Relaxed structures: ZrTiO4

Films of ZrTiO4 with (010) faces were cut to different thicknesses. Each has the bulk's composition, and bare surfaces. Indices refer to the conventional cell of the ordered crystal (P21/m). The in-plane lattice was held at the bulk's, and all atoms relaxed.

ZrTiO4 (P21/m), relaxed in PBEsol (Quantum ESPRESSO):
{"group": "P2_1/m", "cell": {"a": 6.172, "b": 3.621, "c": 6.687, "beta": 114.25}, "sites": [["O", "2e", 0.0642, 0.75, 0.6564], ["O", "2e", 0.1098, 0.75, 0.1968], ["O", "2e", 0.3559, 0.25, 0.0178], ["O", "2e", 0.4233, 0.25, 0.6162], ["Ti", "2e", 0.1813, 0.25, 0.737], ["Zr", "2e", 0.2717, 0.25, 0.2776]]}

The (010) surface of ZrTiO4 (P21/m), 3.6 Å film, relaxed in PBEsol (Quantum ESPRESSO):
12
Lattice="6.6878 0.0162 0 -2.5475 5.622 0 0 0 14.8116" pbc="T T F"
O 2.145 0.121 6.231
O 5.789 0.508 6.47
O 4.646 3.308 6.454
O 1.188 3.443 6.699
Ti -0.608 4.158 7.131
Zr 1.194 1.37 7.435
Zr 2.946 4.268 7.376
Ti 4.748 1.48 7.68
O 2.952 2.195 8.113
O -1.649 5.13 8.341
O -0.506 2.33 8.358
O 1.995 5.518 8.58

The (010) surface of ZrTiO4 (P21/m), 5.4 Å film, relaxed in PBEsol (Quantum ESPRESSO):
18
Lattice="6.6878 0.0162 0 -2.5475 5.622 0 0 0 16.6231" pbc="T T F"
O 0.938 3.653 5.835
O 4.47 3.691 5.937
O 1.598 0.536 6.365
Ti -0.615 4.403 6.459
Zr 2.684 4.12 6.655
O 4.413 0.354 6.759
Ti 4.985 1.04 8.312
Zr 1.34 1.064 8.312
O -0.319 2.169 8.312
O 2.569 2.79 8.312
O -0.422 4.639 8.312
O 3.657 5.184 8.312
O 4.413 0.354 9.864
Zr 2.684 4.12 9.968
Ti -0.615 4.403 10.164
O 1.598 0.536 10.258
O 4.47 3.691 10.686
O 0.938 3.653 10.788

The (010) surface of ZrTiO4 (P21/m), 7.2 Å film, relaxed in PBEsol (Quantum ESPRESSO):
24
Lattice="6.6878 0.0162 0 -2.5475 5.622 0 0 0 18.4347" pbc="T T F"
O 1.06 3.201 6.267
O 4.494 0.066 6.417
O -1.655 5.105 6.43
O 4.563 2.71 6.494
Zr 2.918 3.895 6.834
Ti -0.514 3.639 7.023
Ti 4.497 1.181 7.779
Zr 1.114 0.762 7.947
O 2.732 1.991 7.944
O -0.498 2.019 8.117
O 3.244 5.028 8.437
O -0.204 4.727 8.526
O 4.344 0.911 9.909
O 0.897 0.61 9.998
O 4.639 3.62 10.318
O 1.409 3.647 10.49
Zr 3.026 4.876 10.487
Ti -0.356 4.457 10.656
Ti 4.654 2 11.411
Zr 1.223 1.743 11.601
O -0.423 2.928 11.941
O 5.795 0.533 12.005
O -0.354 5.572 12.018
O 3.081 2.437 12.168
